Relaxed structures: Sr2ZrNbO6

In Sr2ZrNbO6, every Zr atom was replaced by Ti, Sn or Hf. Each began in the structure of Sr2ZrNbO6, and the atoms and the lattice relaxed within its symmetry.

Sr2TiNbO6 (P4/mmm), relaxed in PBE (Quantum ESPRESSO):
{"group": "P4/mmm", "cell": {"a": 5.654, "c": 4.014}, "sites": [["Nb", "1c", 0.5, 0.5, 0], ["O", "1b", 0, 0, 0.5], ["O", "1d", 0.5, 0.5, 0.5], ["O", "4j", 0.2492, 0.2492, 0], ["Sr", "2e", 0, 0.5, 0.5], ["Ti", "1a", 0, 0, 0]]}

Sr2SnNbO6 (P4/mmm), unstable to distortion according to a learned potential, relaxed in PBE (Quantum ESPRESSO):
{"group": "P4/mmm", "cell": {"a": 5.837, "c": 4.097}, "sites": [["Nb", "1c", 0.5, 0.5, 0], ["O", "1b", 0, 0, 0.5], ["O", "1d", 0.5, 0.5, 0.5], ["O", "4j", 0.2551, 0.2551, 0], ["Sn", "1a", 0, 0, 0], ["Sr", "2e", 0, 0.5, 0.5]]}

Sr2TiNbO6 (P4/mmm), held on the lattice of Sr2ZrNbO6, relaxed in PBE (Quantum ESPRESSO):
{"group": "P4/mmm", "cell": {"a": 5.823, "c": 4.118}, "sites": [["Nb", "1c", 0.5, 0.5, 0], ["O", "1b", 0, 0, 0.5], ["O", "1d", 0.5, 0.5, 0.5], ["O", "4j", 0.251, 0.251, 0], ["Sr", "2e", 0, 0.5, 0.5], ["Ti", "1a", 0, 0, 0]]}
